Relaxed structures: Ag

In pure Ag, a fraction x of the Ag atoms was replaced by Co. Every composition used one cell of 4 atoms, and the atoms and the lattice relaxed.

CoAg3 (Pm-3m), spin-polarized, relaxed in PBEsol (GPAW):
{"group": "Pm-3m", "cell": {"a": 3.94}, "sites": [["Ag", "3c", 0, 0.5, 0.5], ["Co", "1a", 0, 0, 0]]}

CoAg (P4/mmm), spin-polarized, relaxed in PBEsol (GPAW):
{"group": "P4/mmm", "cell": {"a": 2.641, "c": 3.925}, "sites": [["Ag", "1d", 0.5, 0.5, 0.5], ["Co", "1a", 0, 0, 0]]}

Co3Ag (Pm-3m), spin-polarized, unstable to distortion according to a learned potential, relaxed in PBEsol (GPAW):
{"group": "Pm-3m", "cell": {"a": 3.64}, "sites": [["Ag", "1b", 0.5, 0.5, 0.5], ["Co", "3d", 0, 0, 0.5]]}
